Relaxed structures: PdSnSe4

In PdSnSe4, every Se atom was replaced by S or Te. Each began in the structure of PdSnSe4, and the atoms and the lattice relaxed within its symmetry.

PdSnSe4 (C2/m), relaxed in vdW-DF2 (VASP):
{"group": "C2/m", "cell": {"a": 12.115, "b": 3.972, "c": 6.806, "beta": 100.5}, "sites": [["Pd", "2a", 0, 0, 0], ["Se", "4i", 0.1212, 0.5, 0.8927], ["Se", "4i", 0.131, 0, 0.3556], ["Sn", "2d", 0, 0.5, 0.5]]}

PdSnSe4 (C2/m), relaxed in rev-vdW-DF2 (CP2K):
{"group": "C2/m", "cell": {"a": 11.55, "b": 3.851, "c": 6.585, "beta": 100.98}, "sites": [["Pd", "2a", 0, 0, 0], ["Se", "4i", 0.1243, 0.5, 0.8978], ["Se", "4i", 0.1354, 0, 0.356], ["Sn", "2d", 0, 0.5, 0.5]]}

PdSnS4 (C2/m), relaxed in LDA (VASP):
{"group": "C2/m", "cell": {"a": 10.721, "b": 3.587, "c": 6.146, "beta": 101.35}, "sites": [["Pd", "2a", 0, 0, 0], ["S", "4i", 0.1229, 0.5, 0.8984], ["S", "4i", 0.1331, 0, 0.3568], ["Sn", "2d", 0, 0.5, 0.5]]}

PdSnS4 (C2/m), relaxed in vdW-DF2 (VASP):
{"group": "C2/m", "cell": {"a": 11.705, "b": 3.755, "c": 6.45, "beta": 100.7}, "sites": [["Pd", "2a", 0, 0, 0], ["S", "4i", 0.1175, 0.5, 0.892], ["S", "4i", 0.1255, 0, 0.3571], ["Sn", "2d", 0, 0.5, 0.5]]}

PdSnS4 (C2/m), relaxed in HSE06+D3(BJ) (our DFT code):
{"group": "C2/m", "cell": {"a": 10.927, "b": 3.563, "c": 6.108, "beta": 101.05}, "sites": [["Pd", "2a", 0, 0, 0], ["S", "4i", 0.1209, 0.5, 0.8956], ["S", "4i", 0.13, 0, 0.3585], ["Sn", "2d", 0, 0.5, 0.5]]}

PdSnS4 (C2/m), relaxed in rev-vdW-DF2 (CP2K):
{"group": "C2/m", "cell": {"a": 11.111, "b": 3.654, "c": 6.273, "beta": 101.22}, "sites": [["Pd", "2a", 0, 0, 0], ["S", "4i", 0.1213, 0.5, 0.898], ["S", "4i", 0.1308, 0, 0.3558], ["Sn", "2d", 0, 0.5, 0.5]]}

PdSnTe4 (C2/m), relaxed in rVV10 (our DFT code):
{"group": "C2/m", "cell": {"a": 12.204, "b": 4.201, "c": 7.132, "beta": 99.9}, "sites": [["Pd", "2a", 0, 0, 0], ["Sn", "2d", 0, 0.5, 0.5], ["Te", "4i", 0.1258, 0.5, 0.8993], ["Te", "4i", 0.1423, 0, 0.3484]]}

PdSnTe4 (C2/m), relaxed in LDA (VASP):
{"group": "C2/m", "cell": {"a": 11.747, "b": 4.064, "c": 6.91, "beta": 100.63}, "sites": [["Pd", "2a", 0, 0, 0], ["Sn", "2d", 0, 0.5, 0.5], ["Te", "4i", 0.1277, 0.5, 0.9037], ["Te", "4i", 0.1445, 0, 0.3495]]}

PdSnTe4 (C2/m), relaxed in vdW-DF2 (VASP):
{"group": "C2/m", "cell": {"a": 12.718, "b": 4.337, "c": 7.343, "beta": 98.03}, "sites": [["Pd", "2a", 0, 0, 0], ["Sn", "2d", 0, 0.5, 0.5], ["Te", "4i", 0.1221, 0.5, 0.8924], ["Te", "4i", 0.138, 0, 0.3404]]}

PdSnTe4 (C2/m), relaxed in HSE06+D3(BJ) (our DFT code):
{"group": "C2/m", "cell": {"a": 11.718, "b": 4.041, "c": 6.819, "beta": 100.58}, "sites": [["Pd", "2a", 0, 0, 0], ["Sn", "2d", 0, 0.5, 0.5], ["Te", "4i", 0.1281, 0.5, 0.9003], ["Te", "4i", 0.1431, 0, 0.355]]}

PdSnTe4 (C2/m), relaxed in rev-vdW-DF2 (CP2K):
{"group": "C2/m", "cell": {"a": 12.27, "b": 4.171, "c": 7.116, "beta": 100.21}, "sites": [["Pd", "2a", 0, 0, 0], ["Sn", "2d", 0, 0.5, 0.5], ["Te", "4i", 0.1253, 0.5, 0.9002], ["Te", "4i", 0.1411, 0, 0.3486]]}

PdSnTe4 (C2/m), held on the lattice of PdSnSe4, relaxed in r2SCAN+D3(BJ) (our DFT code):
{"group": "C2/m", "cell": {"a": 11.59, "b": 3.784, "c": 6.475, "beta": 100.73}, "sites": [["Pd", "2a", 0, 0, 0], ["Sn", "2d", 0, 0.5, 0.5], ["Te", "4i", 0.1373, 0.5, 0.9006], ["Te", "4i", 0.1511, 0, 0.3632]]}

PdSnTe4 (C2/m), held on the lattice of PdSnSe4, relaxed in rVV10 (our DFT code):
{"group": "C2/m", "cell": {"a": 11.537, "b": 3.883, "c": 6.635, "beta": 101.0}, "sites": [["Pd", "2a", 0, 0, 0], ["Sn", "2d", 0, 0.5, 0.5], ["Te", "4i", 0.1378, 0.5, 0.9047], ["Te", "4i", 0.1529, 0, 0.3611]]}

PdSnTe4 (C2/m), held on the lattice of PdSnSe4, relaxed in LDA (VASP):
{"group": "C2/m", "cell": {"a": 11.056, "b": 3.773, "c": 6.434, "beta": 101.15}, "sites": [["Pd", "2a", 0, 0, 0], ["Sn", "2d", 0, 0.5, 0.5], ["Te", "4i", 0.1397, 0.5, 0.9076], ["Te", "4i", 0.155, 0, 0.3609]]}

PdSnTe4 (C2/m), held on the lattice of PdSnSe4, relaxed in vdW-DF2 (VASP):
{"group": "C2/m", "cell": {"a": 12.101, "b": 3.976, "c": 6.805, "beta": 100.63}, "sites": [["Pd", "2a", 0, 0, 0], ["Sn", "2d", 0, 0.5, 0.5], ["Te", "4i", 0.1347, 0.5, 0.902], ["Te", "4i", 0.1498, 0, 0.3593]]}

PdSnTe4 (C2/m), held on the lattice of PdSnSe4, relaxed in HSE06+D3(BJ) (our DFT code):
{"group": "C2/m", "cell": {"a": 11.196, "b": 3.738, "c": 6.38, "beta": 101.16}, "sites": [["Pd", "2a", 0, 0, 0], ["Sn", "2d", 0, 0.5, 0.5], ["Te", "4i", 0.1396, 0.5, 0.9037], ["Te", "4i", 0.1535, 0, 0.364]]}

PdSnTe4 (C2/m), held on the lattice of PdSnSe4, relaxed in rev-vdW-DF2 (CP2K):
{"group": "C2/m", "cell": {"a": 11.53, "b": 3.854, "c": 6.585, "beta": 101.05}, "sites": [["Pd", "2a", 0, 0, 0], ["Sn", "2d", 0, 0.5, 0.5], ["Te", "4i", 0.1379, 0.5, 0.9049], ["Te", "4i", 0.1524, 0, 0.3615]]}
